Relaxed structures: Al2S3

In Al2S3, every S atom was replaced by Se or Te. Each began in the structure of Al2S3, and the atoms and the lattice relaxed within its symmetry.

Al2Se3 (R-3c), relaxed in PBEsol (GPAW):
{"group": "R-3c", "cell": {"a": 6.393, "c": 17.271}, "sites": [["Al", "12c", 0, 0, 0.1513], ["Se", "18e", 0, 0.305, 0.25]]}

Al2Te3 (R-3c), relaxed in PBEsol (GPAW):
{"group": "R-3c", "cell": {"a": 6.969, "c": 18.832}, "sites": [["Al", "12c", 0, 0, 0.1515], ["Te", "18e", 0, 0.3044, 0.25]]}

Al2Se3 (R-3c), held on the lattice of Al2S3, relaxed in PBEsol (GPAW):
{"group": "R-3c", "cell": {"a": 6.029, "c": 16.315}, "sites": [["Al", "12c", 0, 0, 0.1538], ["Se", "18e", 0, 0.313, 0.25]]}
